Relaxed structures: Mo2SeS3

Biaxial strain was applied to Mo2SeS3 in the (0001) plane. Positive strain is tensile. The atoms and the rest of the lattice relaxed, so that the only stress is the imposed one.

Mo2SeS3 (P3m1), relaxed in rev-vdW-DF2 (VASP):
{"group": "P3m1", "cell": {"a": 3.2, "c": 12.494}, "sites": [["Mo", "1b", "1/3", "2/3", 0.2473], ["Mo", "1c", "2/3", "1/3", 0.7576], ["S", "1b", "1/3", "2/3", 0.8812], ["S", "1c", "2/3", "1/3", 0.1225], ["S", "1c", "2/3", "1/3", 0.3719], ["Se", "1b", "1/3", "2/3", 0.6195]]}

Mo2SeS3 (P3m1), -0.8% biaxial strain in the (0001) plane, relaxed in rev-vdW-DF2 (VASP):
{"group": "P3m1", "cell": {"a": 3.174, "c": 12.539}, "sites": [["Mo", "1b", "1/3", "2/3", 0.2473], ["Mo", "1c", "2/3", "1/3", 0.7576], ["S", "1b", "1/3", "2/3", 0.8815], ["S", "1c", "2/3", "1/3", 0.1222], ["S", "1c", "2/3", "1/3", 0.3721], ["Se", "1b", "1/3", "2/3", 0.6192]]}

Mo2SeS3 (P3m1), +0.8% biaxial strain in the (0001) plane, relaxed in rev-vdW-DF2 (VASP):
{"group": "P3m1", "cell": {"a": 3.225, "c": 12.452}, "sites": [["Mo", "1b", "1/3", "2/3", 0.2473], ["Mo", "1c", "2/3", "1/3", 0.7576], ["S", "1b", "1/3", "2/3", 0.8809], ["S", "1c", "2/3", "1/3", 0.1227], ["S", "1c", "2/3", "1/3", 0.3717], ["Se", "1b", "1/3", "2/3", 0.6197]]}

Mo2SeS3 (P3m1), +1.6% biaxial strain in the (0001) plane, relaxed in rev-vdW-DF2 (VASP):
{"group": "P3m1", "cell": {"a": 3.251, "c": 12.41}, "sites": [["Mo", "1b", "1/3", "2/3", 0.2473], ["Mo", "1c", "2/3", "1/3", 0.7576], ["S", "1b", "1/3", "2/3", 0.8807], ["S", "1c", "2/3", "1/3", 0.1229], ["S", "1c", "2/3", "1/3", 0.3715], ["Se", "1b", "1/3", "2/3", 0.62]]}

Mo2SeS3 (P3m1), +1.6% biaxial strain in the (0001) plane, other dimensions held, relaxed in rev-vdW-DF2 (VASP):
{"group": "P3m1", "cell": {"a": 3.251, "c": 12.494}, "sites": [["Mo", "1b", "1/3", "2/3", 0.2474], ["Mo", "1c", "2/3", "1/3", 0.7575], ["S", "1b", "1/3", "2/3", 0.8798], ["S", "1c", "2/3", "1/3", 0.1238], ["S", "1c", "2/3", "1/3", 0.3708], ["Se", "1b", "1/3", "2/3", 0.6208]]}
